Relaxed structures: Hf3Zr2S6Se4

One point defect at a time was put into Hf3Zr2S6Se4: Zr vacancy (next to 6 S); Hf vacancy (next to 6 S); Hf vacancy (next to 6 Se). The perfect cell has 45 atoms. Its lattice was held, and the atoms relaxed.

A neutral Zr vacancy (next to 6 S) in Hf3Zr2S6Se4 (P3m1), 45-atom cell, relaxed in r2SCAN+D3(BJ):
44
Lattice="0 -6.3976 0 5.5405 -3.1988 0 0 0 29.9715" pbc="T T T"
S 5.459 -7.511 1.341
S 3.612 -4.312 1.341
S 1.765 -1.113 1.341
Se 3.809 -8.496 4.395
Se 1.962 -5.298 4.395
Se 0.115 -2.099 4.395
Hf 0.118 -6.362 5.975
Hf 3.812 -6.362 5.975
Hf 1.965 -3.164 5.975
Se 1.968 -7.428 7.556
Se 0.121 -4.229 7.556
Se 3.814 -4.229 7.556
S 4.013 -8.416 10.579
S 2.164 -5.222 10.58
S 0.319 -2.02 10.579
Zr 0.322 -6.284 11.986
Zr 4.014 -6.285 11.983
Zr 2.167 -3.088 11.978
Se 2.169 -7.36 13.622
Se 0.317 -4.147 13.619
Se 4.024 -4.146 13.604
S 2.456 -5.19 16.31
S 4.046 -8.346 16.942
S 0.252 -1.509 17.344
Zr 1.807 -3.434 17.865
Zr 3.647 -6.116 18.171
S 5.197 -8.044 18.685
S 1.398 -1.204 19.088
S 2.994 -4.364 19.729
S 5.241 -5.461 22.443
S 3.393 -2.247 22.445
S 1.54 -5.463 22.464
Hf 3.394 -6.522 23.84
Hf 1.545 -3.322 23.832
Hf 5.237 -3.324 23.828
Se 5.245 -7.588 25.437
Se 3.398 -4.385 25.435
Se 1.547 -1.192 25.437
S 1.76 -5.381 28.499
S 5.454 -5.381 28.499
S 3.607 -2.182 28.499
Hf 3.61 -6.446 29.905
Hf 1.763 -3.247 29.905
Hf 5.457 -3.247 29.905

A neutral Zr vacancy (next to 6 S) in Hf3Zr2S6Se4 (P3m1), 45-atom cell, relaxed in rVV10:
44
Lattice="0 -6.4621 0 5.5964 -3.2311 0 0 0 29.9232" pbc="T T T"
S 5.522 -7.586 1.353
S 3.656 -4.355 1.353
S 1.791 -1.124 1.353
Se 3.845 -8.58 4.35
Se 1.98 -5.348 4.35
Se 0.114 -2.117 4.35
Hf 0.118 -6.424 5.963
Hf 3.848 -6.424 5.963
Hf 1.983 -3.193 5.963
Se 1.986 -7.5 7.577
Se 0.12 -4.269 7.577
Se 3.851 -4.269 7.577
S 4.046 -8.5 10.554
S 2.177 -5.274 10.556
S 0.314 -2.038 10.554
Zr 0.316 -6.345 11.975
Zr 4.045 -6.346 11.969
Zr 2.179 -3.118 11.963
Se 2.183 -7.435 13.645
Se 0.31 -4.185 13.641
Se 4.058 -4.185 13.625
S 2.454 -5.239 16.272
S 4.071 -8.433 16.908
S 0.255 -1.526 17.288
Zr 1.8 -3.481 17.86
Zr 3.691 -6.167 18.131
S 5.231 -8.125 18.691
S 1.407 -1.213 19.073
S 3.036 -4.411 19.719
S 1.566 -5.523 22.396
S 5.306 -5.521 22.372
S 3.438 -2.273 22.375
Hf 3.438 -6.592 23.787
Hf 1.571 -3.359 23.78
Hf 5.299 -3.364 23.772
Se 5.309 -7.669 25.419
Se 3.444 -4.433 25.417
Se 1.574 -1.208 25.419
S 1.786 -5.434 28.423
S 5.516 -5.434 28.423
S 3.651 -2.203 28.423
Hf 3.654 -6.51 29.849
Hf 1.788 -3.279 29.849
Hf 5.519 -3.279 29.849

A neutral Hf vacancy (next to 6 S) in Hf3Zr2S6Se4 (P3m1), 45-atom cell, relaxed in r2SCAN+D3(BJ):
44
Lattice="0 -6.3976 0 5.5405 -3.1988 0 0 0 29.9715" pbc="T T T"
Hf 3.635 -6.132 0.016
S 5.227 -7.966 0.695
S 1.41 -1.177 0.954
S 3.126 -4.431 1.646
Se 1.544 -5.453 4.413
Se 5.25 -5.45 4.399
Se 3.399 -2.241 4.398
Hf 3.401 -6.512 5.987
Hf 1.554 -3.314 5.984
Hf 5.245 -3.316 5.985
Se 5.249 -7.578 7.566
Se 3.402 -4.378 7.565
Se 1.556 -1.182 7.566
S 1.744 -5.374 10.584
S 5.437 -5.374 10.585
S 3.591 -2.175 10.585
Zr 3.592 -6.44 11.988
Zr 1.745 -3.241 11.988
Zr 5.439 -3.241 11.988
Se 5.443 -7.504 13.619
Se 3.596 -4.305 13.619
Se 1.749 -1.106 13.619
S 3.776 -8.497 16.62
S 1.929 -5.299 16.62
S 0.082 -2.1 16.62
Zr 0.084 -6.364 18.05
Zr 3.778 -6.364 18.05
Zr 1.931 -3.165 18.05
S 1.934 -7.429 19.48
S 0.087 -4.23 19.48
S 3.781 -4.23 19.48
S 3.98 -8.409 22.466
S 2.133 -5.213 22.468
S 0.287 -2.014 22.466
Hf 0.289 -6.276 23.847
Hf 3.982 -6.278 23.849
Hf 2.134 -3.079 23.846
Se 3.993 -4.138 25.442
Se 2.136 -7.35 25.458
Se 0.285 -4.141 25.455
S 2.393 -5.132 28.212
S 4.11 -8.385 28.906
S 0.293 -1.595 29.164
Hf 1.886 -3.429 29.841

A neutral Hf vacancy (next to 6 S) in Hf3Zr2S6Se4 (P3m1), 45-atom cell, relaxed in rVV10:
44
Lattice="0 -6.4621 0 5.5964 -3.2311 0 0 0 29.9232" pbc="T T T"
Hf 3.68 -6.186 0
S 5.28 -8.034 0.726
S 1.421 -1.174 0.957
S 3.182 -4.468 1.657
Se 5.31 -5.503 4.336
Se 3.439 -2.259 4.335
Se 1.563 -5.506 4.352
Hf 3.441 -6.574 5.959
Hf 1.575 -3.343 5.956
Hf 5.302 -3.347 5.955
Se 5.308 -7.651 7.57
Se 3.442 -4.419 7.569
Se 1.577 -1.191 7.57
S 1.762 -5.432 10.544
S 5.493 -5.432 10.544
S 3.627 -2.201 10.544
Zr 3.628 -6.509 11.96
Zr 1.762 -3.278 11.96
Zr 5.493 -3.278 11.96
Se 5.498 -7.584 13.625
Se 3.633 -4.353 13.625
Se 1.768 -1.122 13.625
S 3.808 -8.588 16.586
S 1.943 -5.357 16.586
S 0.078 -2.126 16.586
Zr 0.079 -6.433 18.033
Zr 3.81 -6.433 18.033
Zr 1.945 -3.202 18.033
S 1.948 -7.509 19.479
S 0.082 -4.278 19.479
S 3.813 -4.278 19.479
S 4.018 -8.493 22.418
S 2.153 -5.266 22.421
S 0.288 -2.034 22.418
Hf 0.29 -6.339 23.815
Hf 4.019 -6.341 23.817
Hf 2.153 -3.11 23.814
Se 4.034 -4.178 25.446
Se 2.156 -7.425 25.464
Se 0.284 -4.182 25.46
S 2.397 -5.178 28.144
S 4.159 -8.471 28.845
S 0.3 -1.61 29.076
Hf 1.902 -3.459 29.801

A neutral Hf vacancy (next to 6 Se) in Hf3Zr2S6Se4 (P3m1), 45-atom cell, spin-polarized, relaxed in r2SCAN+D3(BJ):
{"group": "P31m", "cell": {"a": 6.398, "c": 29.972}, "sites": [["Hf", "1a", 0, 0, 0.2037], ["Hf", "1a", 0, 0, 0.9994], ["Hf", "2b", "1/3", "2/3", 0.2037], ["Hf", "2b", "1/3", "2/3", 0.8004], ["Hf", "2b", "1/3", "2/3", 0.9998], ["S", "3c", 0, 0.3333, 0.351], ["S", "3c", 0, 0.334, 0.9527], ["S", "3c", 0, 0.666, 0.6494], ["S", "3c", 0, 0.6667, 0.4465], ["S", "3c", 0, 0.6667, 0.2499], ["S", "3c", 0, 0.6672, 0.0467], ["Se", "3c", 0, 0.3201, 0.7506], ["Se", "3c", 0, 0.3328, 0.548], ["Se", "3c", 0, 0.3333, 0.1502], ["Se", "3c", 0, 0.68, 0.8501], ["Zr", "1a", 0, 0, 0.3988], ["Zr", "1a", 0, 0, 0.6027], ["Zr", "2b", "1/3", "2/3", 0.3988], ["Zr", "2b", "1/3", "2/3", 0.6024]]}

A neutral Hf vacancy (next to 6 Se) in Hf3Zr2S6Se4 (P3m1), 45-atom cell, spin-polarized, relaxed in rVV10 (doubtful):
{"group": "P31m", "cell": {"a": 6.462, "c": 29.923}, "sites": [["Hf", "1a", 0, 0, 0.2037], ["Hf", "1a", 0, 0, 0.9991], ["Hf", "2b", "1/3", "2/3", 0.2037], ["Hf", "2b", "1/3", "2/3", 0.8006], ["Hf", "2b", "1/3", "2/3", 0.9994], ["S", "3c", 0, 0.3333, 0.3503], ["S", "3c", 0, 0.3341, 0.9516], ["S", "3c", 0, 0.6658, 0.6505], ["S", "3c", 0, 0.6667, 0.4472], ["S", "3c", 0, 0.6667, 0.2505], ["S", "3c", 0, 0.6672, 0.0471], ["Se", "3c", 0, 0.3239, 0.7494], ["Se", "3c", 0, 0.3327, 0.5474], ["Se", "3c", 0, 0.3333, 0.1489], ["Se", "3c", 0, 0.6768, 0.8515], ["Zr", "1a", 0, 0, 0.3987], ["Zr", "1a", 0, 0, 0.6034], ["Zr", "2b", "1/3", "2/3", 0.3987], ["Zr", "2b", "1/3", "2/3", 0.603]]}
